Relaxed structures: CdHg4Se3Te2

Films of CdHg4Se3Te2 with (100) faces were cut to different thicknesses. Each has the bulk's composition, and bare surfaces. Indices refer to the conventional cell of the ordered crystal (C2). On the tetragonal axes of the simpler crystal in which Se and Te aren't told apart, (100) is of the type {100}. The in-plane lattice was held at the bulk's, and all atoms relaxed.

CdHg4Se3Te2 (Imm2), relaxed in PBEsol:
{"group": "Imm2", "cell": {"a": 4.455, "b": 4.456, "c": 31.165}, "sites": [["Cd", "2b", 0, 0.5, 0.5028], ["Hg", "2b", 0, 0.5, 0.0973], ["Hg", "2b", 0, 0.5, 0.3002], ["Hg", "2b", 0, 0.5, 0.7053], ["Hg", "2b", 0, 0.5, 0.895], ["Se", "2a", 0, 0, 0.3473], ["Se", "2a", 0, 0, 0.5492], ["Se", "2a", 0, 0, 0.7528], ["Te", "2a", 0, 0, 0.1512], ["Te", "2a", 0, 0, 0.9489]]}

The (100) surface of CdHg4Se3Te2 (Imm2), 4.5 Å film, relaxed in r2SCAN:
20
Lattice="31.4207 0 0 0 4.497 0 0 0 15.2266" pbc="T T F"
Te 30.04 0.002 5.925
Te 4.917 0.009 5.967
Se 11.31 0.01 6.42
Se 17.481 0.004 6.521
Se 23.788 4.494 6.463
Cd 31.233 2.251 7.035
Hg 6.129 2.257 7.066
Hg 24.905 2.246 7.306
Hg 12.324 2.26 7.411
Hg 18.543 2.254 7.454
Hg 2.832 0.003 7.772
Hg 28.034 4.494 7.815
Hg 9.194 0.011 7.92
Cd 15.522 0.006 8.191
Hg 21.839 4.496 8.161
Se 1.771 2.252 8.706
Se 27.02 2.246 8.807
Se 8.078 2.259 8.764
Te 20.627 2.248 9.259
Te 14.329 2.254 9.302

The (100) surface of CdHg4Se3Te2 (Imm2), 4.5 Å film, relaxed in PBEsol:
20
Lattice="31.1753 0 0 0 4.4551 0 0 0 15.2266" pbc="T T F"
Te 29.808 0.002 5.93
Te 4.872 0.008 5.975
Se 11.224 0.01 6.428
Se 17.342 0.004 6.521
Se 23.596 4.453 6.469
Cd 30.997 2.23 7.031
Hg 6.082 2.236 7.06
Hg 24.711 2.225 7.304
Hg 12.233 2.238 7.412
Hg 18.392 2.232 7.455
Hg 2.805 0.003 7.771
Hg 27.821 4.452 7.815
Hg 9.123 0.01 7.922
Cd 15.409 0.006 8.196
Hg 21.67 4.455 8.167
Se 1.755 2.231 8.706
Se 8.009 2.237 8.758
Se 26.811 2.225 8.799
Te 14.22 2.233 9.296
Te 20.46 2.227 9.252

The (100) surface of CdHg4Se3Te2 (Imm2), 6.7 Å film, relaxed in r2SCAN:
30
Lattice="31.4207 0 0 0 4.497 0 0 0 17.4533" pbc="T T F"
Te 4.658 0.006 6.199
Te 29.879 0.004 6.177
Se 10.796 0.005 6.342
Se 17.264 0.005 6.415
Se 23.815 0.005 6.391
Hg 12.033 2.253 6.931
Hg 6.06 2.255 6.981
Hg 18.506 2.254 6.992
Hg 25.03 2.254 7.006
Cd 31.282 2.253 6.954
Hg 3.416 0.005 8.727
Hg 9.632 0.005 8.727
Cd 15.962 0.005 8.727
Hg 22.518 0.005 8.727
Hg 28.672 0.005 8.727
Se 1.777 2.254 8.727
Se 8.025 2.254 8.727
Te 14.188 2.254 8.727
Te 20.711 2.254 8.727
Se 27.036 2.254 8.727
Hg 25.03 2.253 10.447
Hg 6.06 2.253 10.472
Hg 12.033 2.254 10.522
Hg 18.506 2.254 10.461
Cd 31.282 2.255 10.499
Se 17.264 0.005 11.038
Se 10.796 0.006 11.111
Se 23.815 0.005 11.062
Te 4.658 0.004 11.254
Te 29.879 0.006 11.277

The (100) surface of CdHg4Se3Te2 (Imm2), 6.7 Å film, relaxed in PBEsol:
30
Lattice="31.1753 0 0 0 4.4551 0 0 0 17.4533" pbc="T T F"
Te 4.621 0.006 6.224
Te 29.639 0.004 6.2
Se 10.726 0.005 6.363
Se 17.13 0.005 6.424
Se 23.617 0.006 6.409
Hg 6.013 2.234 7.006
Hg 11.956 2.232 6.957
Hg 18.361 2.233 7.011
Hg 24.826 2.233 7.03
Cd 31.029 2.232 6.984
Hg 3.373 0.005 8.727
Hg 9.553 0.005 8.727
Cd 15.849 0.005 8.727
Hg 22.326 0.005 8.727
Hg 28.431 0.005 8.727
Se 1.773 2.233 8.727
Se 7.975 2.233 8.727
Te 14.101 2.233 8.727
Te 20.553 2.233 8.727
Se 26.829 2.233 8.727
Hg 6.013 2.232 10.447
Hg 18.361 2.232 10.442
Hg 24.826 2.232 10.423
Hg 11.956 2.233 10.496
Cd 31.029 2.234 10.469
Se 17.13 0.005 11.029
Se 23.617 0.005 11.044
Se 10.726 0.005 11.09
Te 4.621 0.004 11.229
Te 29.639 0.006 11.253

The (100) surface of CdHg4Se3Te2 (Imm2), 8.9 Å film, relaxed in r2SCAN:
40
Lattice="31.4207 0 0 0 4.497 0 0 0 19.6799" pbc="T T F"
Se 17.178 0.007 5.984
Se 24.018 0.007 6.023
Te 30.195 0.007 6.266
Se 10.686 0.007 6.434
Te 4.832 0.007 6.566
Hg 18.35 2.255 6.684
Hg 25.055 2.255 6.96
Hg 11.905 2.255 7.106
Cd 31.345 2.255 7.415
Hg 6.117 2.255 7.602
Hg 22.144 0.007 7.819
Cd 15.779 0.007 8.201
Hg 28.36 0.007 8.348
Te 20.559 2.255 8.379
Hg 9.358 0.007 8.69
Te 14.157 2.255 8.716
Hg 3.202 0.007 8.795
Se 26.913 2.255 8.784
Se 1.738 2.255 9.277
Se 8.026 2.255 9.352
Se 23.736 0.007 10.328
Se 17.449 0.007 10.403
Se 11.203 0.007 10.896
Hg 18.912 2.255 10.885
Te 29.868 0.007 10.964
Hg 25.069 2.255 10.99
Te 4.848 0.007 11.301
Hg 12.65 2.255 11.331
Cd 0.068 2.255 11.479
Hg 6.433 2.255 11.86
Hg 21.827 0.007 12.078
Cd 15.635 0.007 12.265
Hg 27.615 0.007 12.574
Hg 9.345 0.007 12.72
Hg 2.64 0.007 12.995
Te 20.543 2.255 13.114
Se 26.396 2.255 13.245
Te 14.484 2.255 13.414
Se 1.468 2.255 13.696
Se 8.308 2.255 13.657

The (100) surface of CdHg4Se3Te2 (Imm2), 8.9 Å film, relaxed in PBEsol:
40
Lattice="31.1753 0 0 0 4.4551 0 0 0 19.6799" pbc="T T F"
Se 17.016 0.007 6.022
Se 23.786 0.007 6.062
Te 29.939 0.006 6.292
Se 10.58 0.007 6.476
Te 4.773 0.007 6.59
Hg 18.192 2.234 6.705
Hg 24.84 2.234 6.954
Hg 11.8 2.234 7.113
Cd 31.102 2.234 7.416
Hg 6.06 2.234 7.592
Hg 22.016 0.007 7.961
Cd 15.673 0.007 8.258
Hg 28.181 0.006 8.42
Te 20.386 2.234 8.383
Te 14.041 2.234 8.714
Hg 9.35 0.007 8.78
Se 26.704 2.234 8.758
Hg 3.211 0.007 8.858
Se 1.729 2.234 9.262
Se 7.96 2.234 9.334
Se 23.548 0.006 10.346
Se 17.317 0.006 10.418
Hg 18.798 2.234 10.822
Se 11.116 0.007 10.922
Hg 24.938 2.234 10.9
Te 29.629 0.006 10.966
Te 4.799 0.006 11.297
Hg 12.593 2.234 11.26
Cd 0.086 2.234 11.422
Hg 6.428 2.234 11.719
Hg 21.648 0.006 12.087
Cd 15.515 0.007 12.264
Hg 27.388 0.006 12.567
Hg 9.252 0.006 12.726
Hg 2.605 0.006 12.975
Te 20.361 2.234 13.09
Se 26.167 2.234 13.204
Te 14.351 2.234 13.388
Se 8.198 2.234 13.618
Se 1.429 2.234 13.658
